Computed properties of MgZn4SeS2Te2 (Cm)

This crystal was derived from MgZn4Se3Te2 (Cm; itself made from ZnSe by substitution) by replacing 66.7% of the Se by S in an ordered pattern.

Method
We optimised the atoms and lattice with plane-wave HSE06, keeping the symmetry. For comparison we relaxed it with r2SCAN and the machine-learned potential SevenNet-0.

Computing times, on virtual CPUs of a shared Intel Xeon server
Method | k-points | One run
HSE06 | 3×3×3 | 4.7 min on 1 CPU
r2SCAN | 6×6×6 | 4 min on 4 CPUs
r2SCAN+D3(BJ) | 6×6×6 | 7.8 min on 2 CPUs
SevenNet-0 | n/a | under 1 s on 1 CPU
One run is the wall time to compute the 10-atom cell from scratch, at fixed geometry with those k-points, plus any analysis of its bands, orbitals and charges, which differs between methods. Semilocal runs correct the energies, forces and stresses of HSE06 for a coarse k-mesh, and a single run's time leaves them out.

Spin-orbit coupling is left out of the properties listed below, though the crystal holds Te. The formation energy's elemental references include the S8 molecule. The HSE06 k-mesh is coarse, which can put its gap about 0.1 eV off.

Properties
Band gap (eV): HSE06 gives 2.20, r2SCAN gives 1.79
Formation energy (eV/atom): HSE06 gives −0.891, r2SCAN gives −0.885, SevenNet-0 gives −0.741
Volume per atom (Å³): HSE06 gives 24.63, r2SCAN gives 24.30, SevenNet-0 gives 25.03
Bulk modulus (GPa): SevenNet-0 gives 50
Harmonic-mean electron mass (m_e): r2SCAN gives 0.166

In HSE06 the gap is direct. PBEsol in a DFT program disagrees on the band gap, giving 1.22 eV.

Stability
At 0 K, HSE06 finds no imaginary vibration at the zone centre. Its HSE06 energy of mixing from MgZn4Se3Te2 and MgZn4S3Te2 in the Cm structure is −6 meV/atom.

Structure
Monoclinic, Cm (No. 8), with a = 13.640 Å, b = 4.126 Å, c = 10.083 Å, β = 119.8°
Mg 2a (0.5827, 0, 0.3983)
Zn 2a (0.0107, 0, 0.0260), 2a (0.1864, 0, 0.7892), 2a (0.4153, 0, 0.6062), 2a (0.8034, 0, 0.1810)
S 2a (0.6022, 0, 0.6557), 2a (0.9965, 0, 0.2505)
Se 2a (0.1999, 0, 0.0438)
Te 2a (0.4012, 0, 0.8574), 2a (0.8017, 0, 0.4420)